Relaxed structures: Mg2Hg4S5Se

In Mg2Hg4S5Se, every Hg atom was replaced by Mn, Zn or Pb. Each began in the structure of Mg2Hg4S5Se, and the atoms and the lattice relaxed within its symmetry.

Mg2Pb4S5Se (P3m1), held on the lattice of Mg2Hg4S5Se, relaxed in PBE (VASP):
{"group": "P3m1", "cell": {"a": 4.215, "c": 20.499}, "sites": [["Mg", "1c", "2/3", "1/3", 0.6751], ["Mg", "1c", "2/3", "1/3", 0.9833], ["Pb", "1a", 0, 0, 0.1468], ["Pb", "1a", 0, 0, 0.5183], ["Pb", "1a", 0, 0, 0.8377], ["Pb", "1c", "2/3", "1/3", 0.333], ["S", "1a", 0, 0, 0.2791], ["S", "1a", 0, 0, 0.9725], ["S", "1c", "2/3", "1/3", 0.0971], ["S", "1c", "2/3", "1/3", 0.4646], ["S", "1c", "2/3", "1/3", 0.7888], ["Se", "1a", 0, 0, 0.6577]]}
